Relaxed structures: Ba3ZrTi2O9

Biaxial strain was applied to Ba3ZrTi2O9 in the (001) plane. Positive strain is tensile. Indices refer to the conventional cell of the ordered crystal (Amm2). On the cubic axes of the simpler crystal in which Ti and Zr aren't told apart, (001) is of the type {110}. The atoms and the rest of the lattice relaxed, so that the only stress is the imposed one.

Ba3ZrTi2O9 (Amm2), unstable to distortion according to a learned potential, relaxed in r2SCAN:
{"group": "Amm2", "cell": {"a": 4.081, "b": 5.746, "c": 17.246}, "sites": [["Ba", "2a", 0, 0, 0.3373], ["Ba", "2a", 0, 0, 0.6679], ["Ba", "2a", 0, 0, 0.9955], ["O", "2a", 0, 0, 0.1617], ["O", "2a", 0, 0, 0.4961], ["O", "2a", 0, 0, 0.8334], ["O", "4e", 0.5, 0.2393, 0.5769], ["O", "4e", 0.5, 0.2411, 0.7506], ["O", "4e", 0.5, 0.247, 0.9136], ["Ti", "2b", 0.5, 0, 0.5011], ["Ti", "2b", 0.5, 0, 0.8366], ["Zr", "2b", 0.5, 0, 0.1681]]}

Ba3ZrTi2O9 (Amm2), unstable to distortion according to a learned potential, relaxed in r2SCAN+D3(BJ)-ATM:
{"group": "Amm2", "cell": {"a": 4.075, "b": 5.729, "c": 17.187}, "sites": [["Ba", "2a", 0, 0, 0.3368], ["Ba", "2a", 0, 0, 0.667], ["Ba", "2a", 0, 0, 0.9953], ["O", "2a", 0, 0, 0.1628], ["O", "2a", 0, 0, 0.4963], ["O", "2a", 0, 0, 0.8336], ["O", "4e", 0.5, 0.2397, 0.5774], ["O", "4e", 0.5, 0.2407, 0.7512], ["O", "4e", 0.5, 0.2482, 0.9142], ["Ti", "2b", 0.5, 0, 0.4998], ["Ti", "2b", 0.5, 0, 0.8356], ["Zr", "2b", 0.5, 0, 0.1672]]}

Ba3ZrTi2O9 (Amm2), -1% biaxial strain in the (001) plane, relaxed in r2SCAN:
{"group": "Amm2", "cell": {"a": 4.039, "b": 5.69, "c": 17.345}, "sites": [["Ba", "2a", 0, 0, 0.3372], ["Ba", "2a", 0, 0, 0.6675], ["Ba", "2a", 0, 0, 0.9956], ["O", "2a", 0, 0, 0.1614], ["O", "2a", 0, 0, 0.4959], ["O", "2a", 0, 0, 0.8335], ["O", "4e", 0.5, 0.2398, 0.5771], ["O", "4e", 0.5, 0.2413, 0.7511], ["O", "4e", 0.5, 0.2477, 0.9139], ["Ti", "2b", 0.5, 0, 0.5005], ["Ti", "2b", 0.5, 0, 0.8363], ["Zr", "2b", 0.5, 0, 0.1678]]}

Ba3ZrTi2O9 (Amm2), -1% biaxial strain in the (001) plane, relaxed in r2SCAN+D3(BJ)-ATM:
{"group": "Amm2", "cell": {"a": 4.034, "b": 5.673, "c": 17.301}, "sites": [["Ba", "2a", 0, 0, 0.337], ["Ba", "2a", 0, 0, 0.6672], ["Ba", "2a", 0, 0, 0.9957], ["O", "2a", 0, 0, 0.1615], ["O", "2a", 0, 0, 0.496], ["O", "2a", 0, 0, 0.8336], ["O", "4e", 0.5, 0.24, 0.5773], ["O", "4e", 0.5, 0.2411, 0.7513], ["O", "4e", 0.5, 0.2482, 0.9141], ["Ti", "2b", 0.5, 0, 0.5001], ["Ti", "2b", 0.5, 0, 0.8361], ["Zr", "2b", 0.5, 0, 0.1676]]}

Ba3ZrTi2O9 (Amm2), +1% biaxial strain in the (001) plane, relaxed in r2SCAN:
{"group": "Amm2", "cell": {"a": 4.121, "b": 5.805, "c": 17.163}, "sites": [["Ba", "2a", 0, 0, 0.3375], ["Ba", "2a", 0, 0, 0.6684], ["Ba", "2a", 0, 0, 0.9955], ["O", "2a", 0, 0, 0.1619], ["O", "2a", 0, 0, 0.4963], ["O", "2a", 0, 0, 0.8333], ["O", "4e", 0.5, 0.2387, 0.5767], ["O", "4e", 0.5, 0.2412, 0.7502], ["O", "4e", 0.5, 0.246, 0.9132], ["Ti", "2b", 0.5, 0, 0.5018], ["Ti", "2b", 0.5, 0, 0.8369], ["Zr", "2b", 0.5, 0, 0.1684]]}

Ba3ZrTi2O9 (Amm2), +1% biaxial strain in the (001) plane, relaxed in r2SCAN+D3(BJ)-ATM:
{"group": "Amm2", "cell": {"a": 4.115, "b": 5.787, "c": 17.104}, "sites": [["Ba", "2a", 0, 0, 0.3371], ["Ba", "2a", 0, 0, 0.6677], ["Ba", "2a", 0, 0, 0.9954], ["O", "2a", 0, 0, 0.1625], ["O", "2a", 0, 0, 0.4964], ["O", "2a", 0, 0, 0.8335], ["O", "4e", 0.5, 0.239, 0.577], ["O", "4e", 0.5, 0.2408, 0.7506], ["O", "4e", 0.5, 0.247, 0.9136], ["Ti", "2b", 0.5, 0, 0.5009], ["Ti", "2b", 0.5, 0, 0.8363], ["Zr", "2b", 0.5, 0, 0.1678]]}

Ba3ZrTi2O9 (Amm2), +2% biaxial strain in the (001) plane, relaxed in r2SCAN:
{"group": "Amm2", "cell": {"a": 4.162, "b": 5.863, "c": 17.089}, "sites": [["Ba", "2a", 0, 0, 0.3377], ["Ba", "2a", 0, 0, 0.669], ["Ba", "2a", 0, 0, 0.9954], ["O", "2a", 0, 0, 0.1619], ["O", "2a", 0, 0, 0.4964], ["O", "2a", 0, 0, 0.8332], ["O", "4e", 0.5, 0.2379, 0.5764], ["O", "4e", 0.5, 0.2415, 0.7496], ["O", "4e", 0.5, 0.2447, 0.9127], ["Ti", "2b", 0.5, 0, 0.5026], ["Ti", "2b", 0.5, 0, 0.8374], ["Zr", "2b", 0.5, 0, 0.1688]]}

Ba3ZrTi2O9 (Amm2), +2% biaxial strain in the (001) plane, relaxed in PBEsol:
{"group": "Amm2", "cell": {"a": 4.141, "b": 5.82, "c": 16.93}, "sites": [["Ba", "2a", 0, 0, 0.3373], ["Ba", "2a", 0, 0, 0.6678], ["Ba", "2a", 0, 0, 0.9952], ["O", "2a", 0, 0, 0.1628], ["O", "2a", 0, 0, 0.4964], ["O", "2a", 0, 0, 0.8336], ["O", "4e", 0.5, 0.2392, 0.5772], ["O", "4e", 0.5, 0.2401, 0.7504], ["O", "4e", 0.5, 0.2474, 0.9137], ["Ti", "2b", 0.5, 0, 0.5007], ["Ti", "2b", 0.5, 0, 0.8361], ["Zr", "2b", 0.5, 0, 0.1676]]}

Ba3ZrTi2O9 (Amm2), +2% biaxial strain in the (001) plane, relaxed in r2SCAN+D3(BJ)-ATM:
{"group": "Amm2", "cell": {"a": 4.156, "b": 5.845, "c": 17.024}, "sites": [["Ba", "2a", 0, 0, 0.3374], ["Ba", "2a", 0, 0, 0.6683], ["Ba", "2a", 0, 0, 0.9954], ["O", "2a", 0, 0, 0.1624], ["O", "2a", 0, 0, 0.4965], ["O", "2a", 0, 0, 0.8333], ["O", "4e", 0.5, 0.2384, 0.5768], ["O", "4e", 0.5, 0.2409, 0.75], ["O", "4e", 0.5, 0.2459, 0.9132], ["Ti", "2b", 0.5, 0, 0.5017], ["Ti", "2b", 0.5, 0, 0.8368], ["Zr", "2b", 0.5, 0, 0.1682]]}

Ba3ZrTi2O9 (Amm2), +2% biaxial strain in the (001) plane, other dimensions held, relaxed in r2SCAN:
{"group": "Amm2", "cell": {"a": 4.162, "b": 5.863, "c": 17.254}, "sites": [["Ba", "2a", 0, 0, 0.3383], ["Ba", "2a", 0, 0, 0.6701], ["Ba", "2a", 0, 0, 0.9956], ["O", "2a", 0, 0, 0.161], ["O", "2a", 0, 0, 0.4961], ["O", "2a", 0, 0, 0.833], ["O", "4e", 0.5, 0.2377, 0.5759], ["O", "4e", 0.5, 0.2424, 0.749], ["O", "4e", 0.5, 0.2433, 0.9121], ["Ti", "2b", 0.5, 0, 0.5038], ["Ti", "2b", 0.5, 0, 0.8383], ["Zr", "2b", 0.5, 0, 0.1695]]}

Ba3ZrTi2O9 (Amm2), +2% biaxial strain in the (001) plane, other dimensions held, relaxed in PBEsol:
{"group": "Amm2", "cell": {"a": 4.141, "b": 5.82, "c": 17.119}, "sites": [["Ba", "2a", 0, 0, 0.3382], ["Ba", "2a", 0, 0, 0.6694], ["Ba", "2a", 0, 0, 0.9955], ["O", "2a", 0, 0, 0.1613], ["O", "2a", 0, 0, 0.4959], ["O", "2a", 0, 0, 0.8333], ["O", "4e", 0.5, 0.239, 0.5764], ["O", "4e", 0.5, 0.241, 0.7496], ["O", "4e", 0.5, 0.2457, 0.9128], ["Ti", "2b", 0.5, 0, 0.5024], ["Ti", "2b", 0.5, 0, 0.8375], ["Zr", "2b", 0.5, 0, 0.1687]]}

Ba3ZrTi2O9 (Amm2), +2% biaxial strain in the (001) plane, other dimensions held, relaxed in r2SCAN+D3(BJ)-ATM:
{"group": "Amm2", "cell": {"a": 4.156, "b": 5.845, "c": 17.194}, "sites": [["Ba", "2a", 0, 0, 0.338], ["Ba", "2a", 0, 0, 0.6694], ["Ba", "2a", 0, 0, 0.9955], ["O", "2a", 0, 0, 0.1614], ["O", "2a", 0, 0, 0.4962], ["O", "2a", 0, 0, 0.8332], ["O", "4e", 0.5, 0.2381, 0.5762], ["O", "4e", 0.5, 0.2418, 0.7494], ["O", "4e", 0.5, 0.2444, 0.9125], ["Ti", "2b", 0.5, 0, 0.503], ["Ti", "2b", 0.5, 0, 0.8378], ["Zr", "2b", 0.5, 0, 0.1691]]}
